TaPt2Ga (P63/mmc)

This crystal was built from TiPt2Ga (P63/mmc) by replacing Ti by Ta.

How was it computed?
Our DFT code relaxed the cell in r2SCAN, with our DFT code's soft PAW datasets, plane waves to 500 eV, Gaussian smearing of 0.1 eV. A copy was also relaxed with the hybrid HSE06 (our DFT code) and PBEsol (our DFT code).

Computing times, on virtual CPUs of a shared AMD EPYC server
Method | k-points | One run
r2SCAN (our DFT code) | 10×10×5 | 46 s on 1 CPU
r2SCAN (GPAW) | 10×10×5 | not given
PBEsol (our DFT code) | 10×10×5 | 29 s on 1 CPU
mBEEF (VASP) | 10×10×5 | not given
r2SCAN (our DFT code, second run) | 10×10×5 | 26 s on 1 CPU
HSE06 (our DFT code) | 8×8×4 | 36 s on 6 CPUs
One run is the wall time to compute the 8-atom cell from scratch, at fixed geometry with those k-points, plus any analysis of its bands, orbitals and charges, which differs between methods.

HSE06 tends to make a metal's bands too wide and its moments too large, so a GGA is often nearer to measurement. The density of states is a broadened average over interpolated bands, and can be 20% or more from the value at the Fermi level itself.

Where are the atoms?
The crystal is hexagonal (P63/mmc). Its primitive cell in POSCAR format:
TaPt2Ga
1.0
4.2513 0 0
-2.1257 3.6817 0
0 0 8.3304
Ta Ga Pt
2 2 4
Direct
0.3333 0.6667 0.25
0.6667 0.3333 0.75
0 0 0
0 0 0.5
0.3333 0.6667 0.5883
0.6667 0.3333 0.4117
0.6667 0.3333 0.0883
0.3333 0.6667 0.9117

What is known of its stability?
At 0 K, PBEsol finds no imaginary vibration at the zone centre, though the machine-learned potential SevenNet-l3i5 finds a vibration that is very soft or unstable.

What does the calculation predict?
Property | Method and value
Formation energy (eV/atom) | r2SCAN gives −0.653, HSE06 gives −0.768, PBEsol gives −0.606
Volume per atom (Å³) | r2SCAN gives 16.30, HSE06 gives 16.23, PBEsol gives 16.11
Bulk modulus (GPa) | r2SCAN gives 233, PBEsol gives 235
Density of states at E_F (states/eV per atom) | r2SCAN gives 0.62, HSE06 gives 0.52, PBEsol gives 0.65
Shear modulus (GPa) | r2SCAN gives 67, PBEsol gives 69
Debye temperature from elasticity (K) | r2SCAN gives 269, PBEsol gives 271

It has no band gap in r2SCAN, and the states at the Fermi level are mainly Ta d and Pt d. It has none in HSE06 either. The machine-learned potential SevenNet-l3i5 disagrees on the shear modulus, giving 19 GPa.